Crystal record: Zr5AuSn3 (P63/mcm)

This crystal was modelled from Zr5CuSn3 (P63/mcm) by replacing Cu by Au.

Method
The geometry is from PBE (420 eV cutoff) under symmetry constraints. Values from r2SCAN+rVV10+SOC and the machine-learned potential PET-OMat-S follow a separate relaxation.

Computing times, on virtual CPUs of a shared Intel Xeon (Granite Rapids) server
Method | k-points | One run
PBE | 4×4×5 | 2.5 min on 1 CPU
r2SCAN+rVV10+SOC | 4×4×5 | 2.1 min on 16 CPUs
PET-OMat-S | n/a | under 1 s on 1 CPU
One run is the wall time to compute the 18-atom cell from scratch, at fixed geometry with those k-points, plus any analysis of its bands, orbitals and charges, which differs between methods.

The density of states is a broadened average over interpolated bands, and can be 20% or more from the value at the Fermi level itself. The k-mesh alone can make changes of about 3% in the density of states, so its trend here is hardly resolved.

Structure
The crystal is hexagonal (P63/mcm). Its primitive cell in fractional coordinates:
a, b, c = 8.771, 8.771, 5.947 Å; α, β, γ = 90°, 90°, 120°
Au 0 0 0
Au 0 0 0.5
Zr 0.3333 0.6667 0
Zr 0.6667 0.3333 0
Zr 0.6667 0.3333 0.5
Zr 0.3333 0.6667 0.5
Zr 0.7222 0 0.75
Zr 0 0.7222 0.75
Zr 0.2778 0.2778 0.75
Zr 0.2778 0 0.25
Zr 0 0.2778 0.25
Zr 0.7222 0.7222 0.25
Sn 0.3823 0 0.75
Sn 0 0.3823 0.75
Sn 0.6177 0.6177 0.75
Sn 0.6177 0 0.25
Sn 0 0.6177 0.25
Sn 0.3823 0.3823 0.25

Stability
At 0 K, PBE finds no imaginary vibration at the zone centre.

Properties
Property | Method and value
Formation energy (eV/atom) | PBE gives −0.599, r2SCAN+rVV10+SOC gives −0.702, PET-OMat-S gives −0.610
Volume per atom (Å³) | PBE gives 22.01, r2SCAN+rVV10+SOC gives 21.59, PET-OMat-S gives 22.02
Bulk modulus (GPa) | PET-OMat-S gives 107
Density of states within 0.4 eV of E_F (states/eV per atom) | PBE gives 0.77, r2SCAN+rVV10+SOC gives 0.70

It has no band gap in PBE, and the states at the Fermi level are mainly Zr d.